Pt9LiAg2 (P-3m1)

This crystal was derived from Pt3Ag (Pm-3m) by replacing 33.3% of the Ag by Li in an ordered pattern.

Method
VASP relaxed the cell in r2SCAN, with PBE PAW potentials (Li_sv, Ag, Pt), a 520 eV cutoff, Gaussian smearing of 0.1 eV. A copy was also relaxed with PBEsol (VASP), the machine-learned potential MACE-MPA-0 and vdW-DF3-opt1 (Quantum ESPRESSO).

Computing times, on virtual CPUs of a shared Intel Xeon server
Method | k-points | One run
r2SCAN (VASP) | 7×7×5 | not given
r2SCAN (GPAW) | 7×7×5 | 3.2 min on 8 CPUs
PBEsol (VASP) | 7×7×5 | not given
vdW-DF3-opt1 (Quantum ESPRESSO) | 7×7×5 | not given
MACE-MPA-0 | n/a | under 1 s on 1 CPU
One run is the wall time to compute the 12-atom cell from scratch, at fixed geometry with those k-points, plus any analysis of its bands, orbitals and charges, which differs between methods.

vdW-DF3-opt1 is a nonlocal van der Waals functional of the third generation, whose exchange and kernel were fitted together to molecular dimers. The density of states is a broadened average over interpolated bands, and can be 20% or more from the value at the Fermi level itself.

Properties
Property | r2SCAN | PBEsol | MACE-MPA-0 | vdW-DF3-opt1
Formation energy (eV/atom) | −0.143 | −0.104 | −0.089 | −0.116
Volume per atom (Å³) | 15.25 | 14.89 | 15.45 | 15.10
Bulk modulus (GPa) | n/a | n/a | 182 | n/a
Density of states within 0.4 eV of E_F (states/eV per atom) | 0.73 | 0.78 | n/a | 0.79

It has no band gap in r2SCAN, and the states at the Fermi level are mainly Pt d.

Stability
At 0 K, MACE-MPA-0 finds no imaginary vibration at the zone centre. Its r2SCAN energy of mixing from Pt3Ag and Pt3Li in the Pm-3m structure is +13 meV/atom.

Structure
data_Pt9LiAg2
_symmetry_space_group_name_H-M 'P-3m1'
_symmetry_Int_Tables_number 164
_cell_length_a 5.561
_cell_length_b 5.561
_cell_length_c 6.831
_cell_angle_alpha 90
_cell_angle_beta 90
_cell_angle_gamma 120
loop_
_atom_site_label
_atom_site_fract_x
_atom_site_fract_y
_atom_site_fract_z
Li1 0 0 0
Ag1 0.6667 0.3333 0.337
Pt1 0 0.5 0
Pt2 0.1645 0.3289 0.3269